Mo3TaS5Se3 (P3m1)

This crystal was derived from Mo3ReS5Se3 (P3m1; itself made from MoS2 by substitution) by replacing Re by Ta.

How was it computed?
PBE+D3(BJ): plane-wave DFT (GPAW), gave the structure

Computing times, on virtual CPUs of a shared server
Method | k-points | One run
PBE+D3(BJ) (GPAW) | 11×11×1 | 86 s on 4 CPUs
LAK (VASP) | 11×11×1 | not given
One run is the wall time to compute the 12-atom cell from scratch, at fixed geometry with those k-points, plus any analysis of its bands, orbitals and charges, which differs between methods.

The density of states is a broadened average over interpolated bands, and can be 20% or more from the value at the Fermi level itself. The orbitals' densities at the program's own Fermi level add up to more than the PBE+D3(BJ) density of states. Two such values in three are over 10% too low, and some by half. The formation energy's elemental references include the S8 molecule.

What does the calculation predict?
Method | Formation energy (eV/atom) | Volume per atom (Å³) | Density of states within 0.4 eV of E_F (states/eV per atom)
PBE+D3(BJ) | −0.929 | 18.47 | 0.19

It has no band gap in PBE+D3(BJ), and the states at the Fermi level are mainly Ta d and S p.

Where are the atoms?
The crystal is trigonal (P3m1). Its primitive cell in fractional coordinates:
a, b, c = 3.236, 3.236, 24.442 Å; α, β, γ = 90°, 90°, 120°
S 0.6667 0.3333 0.3114
S 0.6667 0.3333 0.4415
S 0.3333 0.6667 0.0611
S 0.6667 0.3333 0.8099
S 0.3333 0.6667 0.5586
Se 0.3333 0.6667 0.1929
Se 0.3333 0.6667 0.6903
Se 0.6667 0.3333 0.9418
Mo 0.6667 0.3333 0.1232
Mo 0.6667 0.3333 0.6207
Mo 0.3333 0.6667 0.8721
Ta 0.3333 0.6667 0.3765